Relaxed structures: Li

The crystal structure of Li was changed from bcc to I-43d, fcc or R-3m. The composition was held, and the atoms and the lattice relaxed within each structure's symmetry.

Li (R-3m), relaxed in r2SCAN:
{"group": "R-3m", "cell": {"a": 3.105, "c": 22.594}, "sites": [["Li", "3a", 0, 0, 0], ["Li", "6c", 0, 0, 0.2222]]}
